Computed properties of Ti2Co3Pt3 (R-3m)

Ti2Co3Pt3 was built from TiCo3 (Pm-3m) by making a 1 + 1 superlattice of Co and Ir (111) planes, then replacing Ir by Pt.

r2SCAN: meta-GGA DFT (our DFT code), gave the structure
PBEsol: plane-wave DFT (our DFT code), relaxed for itself
MACE-MPA-0: machine-learned potential, relaxed for itself
optB88-vdW: plane-wave DFT (VASP), relaxed for itself

Computing times, on virtual CPUs of a shared AMD EPYC server
Method | k-points | One run
r2SCAN (our DFT code) | 9×9×9 | 2.4 min on 1 CPU
PBEsol (our DFT code) | 9×9×9 | 85 s on 1 CPU
optB88-vdW (VASP) | 9×9×9 | not given
r2SCAN (our DFT code, second run) | 9×9×9 | 82 s on 1 CPU
MACE-MPA-0 | n/a | under 1 s on 1 CPU
PBEsol+DMFT (w2dynamics) | 8×8×8 | not given
One run is the wall time to compute the 8-atom cell from scratch, at fixed geometry with those k-points, plus any analysis of its bands, orbitals and charges, which differs between methods. DMFT's k-points and times are for primitive cells, which can have fewer atoms, and one run covers its bands and all the iterations of its loop.

r2SCAN tends to overstate a metal's moments. The density of states is a broadened average over interpolated bands, and can be 20% or more from the value at the Fermi level itself. The spins were started parallel, and another order may lie lower.

The crystal is trigonal (R-3m). Its primitive cell in extended XYZ format, in Å:
8
Lattice="5.3678 0 0 -2.6839 4.6486 0 0 3.0991 4.354" pbc="T T T"
Ti 0 0 0
Ti 2.684 1.55 2.177
Pt 1.342 2.324 0
Pt 2.684 0 0
Pt -1.342 2.324 0
Co -1.342 3.874 2.177
Co 0 1.55 2.177
Co 1.342 3.874 2.177

At 0 K, PBEsol finds no imaginary vibration at the zone centre.

Property | Method and value
Formation energy (eV/atom) | PBEsol gives −0.582, MACE-MPA-0 gives −0.568, optB88-vdW gives −0.577
Spin moment per atom (μB) | PBEsol gives 0.33, optB88-vdW gives 0.33
Volume per atom (Å³) | PBEsol gives 13.18, MACE-MPA-0 gives 13.73, optB88-vdW gives 13.68
Bulk modulus (GPa) | PBEsol gives 237, MACE-MPA-0 gives 241
Density of states within 0.4 eV of E_F (states/eV per atom) | PBEsol gives 0.76, optB88-vdW gives 0.79
Shear modulus (GPa) | PBEsol gives 129, MACE-MPA-0 gives 124
Debye temperature from elasticity (K) | PBEsol gives 433, MACE-MPA-0 gives 428

The hybrid HSE06 in our DFT code has no result, as its electronic state failed the program's own checks. Dynamical mean-field theory (PBEsol+DMFT in w2dynamics; U = 7.3 eV and J = 0.88 eV on Co d; U = 3.7 eV and J = 0.57 eV on Ti d) describes the paramagnet at 600 K. Such results depend on U and J. The paramagnet is a Fermi liquid. It has a mass enhancement of 1.7 and no large unscreened d moment.